Relaxed structures: NbAs

Films of NbAs with (110) faces were cut to different thicknesses. Each has the bulk's composition, and bare surfaces. The in-plane lattice was held at the bulk's, and all atoms relaxed.

The (110) surface of NbAs (I41md), 4.8 Å film, relaxed in LDA (VASP):
8
Lattice="4.84 0 0 -2.42 5.772 0 0 0 16.63" pbc="T T F"
As 2.573 0.891 6.34
Nb 0.172 0.139 7.111
As 1.009 3.842 7.132
Nb 3.506 2.817 7.799
Nb -0.124 5.703 8.831
As -0.201 0.956 9.498
Nb 1.382 3.025 9.519
As -1.057 3.777 10.29

The (110) surface of NbAs (I41md), 6.1 Å film, relaxed in LDA (VASP):
10
Lattice="4.84 0 0 -2.42 5.772 0 0 0 17.8401" pbc="T T F"
As 2.453 1.014 6.435
Nb 0.033 0.017 6.669
As 1.122 3.778 7.461
Nb 3.545 2.895 7.909
As 0 0.941 8.92
Nb 0 5.759 8.92
Nb 1.295 2.895 9.931
As -1.122 3.778 10.379
Nb 4.807 0.017 11.171
As 2.387 1.014 11.405

The (110) surface of NbAs (I41md), 7.3 Å film, relaxed in LDA (VASP):
12
Lattice="4.84 0 0 -2.42 5.772 0 0 0 19.0501" pbc="T T F"
As 2.47 0.937 6.381
Nb 0.071 0.061 6.736
As 1.176 3.778 7.535
Nb 3.596 2.856 7.747
Nb 2.412 0.031 8.919
As -0.044 0.984 9.003
As -1.254 3.87 10.047
Nb 1.202 2.917 10.131
Nb 2.386 5.742 11.303
As 2.386 0.892 11.516
Nb -1.139 2.947 12.314
As 1.26 3.823 12.669

The (110) surface of NbAs (I41md), 8.5 Å film, relaxed in LDA (VASP):
14
Lattice="4.84 0 0 -2.42 5.772 0 0 0 20.2601" pbc="T T F"
As 2.498 0.995 6.379
Nb 0.092 0.046 6.746
As 1.21 3.747 7.547
Nb 3.627 2.862 7.795
Nb 0.007 5.757 8.832
As -0.023 0.958 9.026
Nb 1.21 2.952 10.13
As -1.21 3.884 10.13
As 2.443 0.958 11.234
Nb 2.413 5.757 11.428
Nb 3.633 2.862 12.465
As 1.21 3.747 12.713
Nb 2.328 0.046 13.514
As -0.078 0.995 13.882
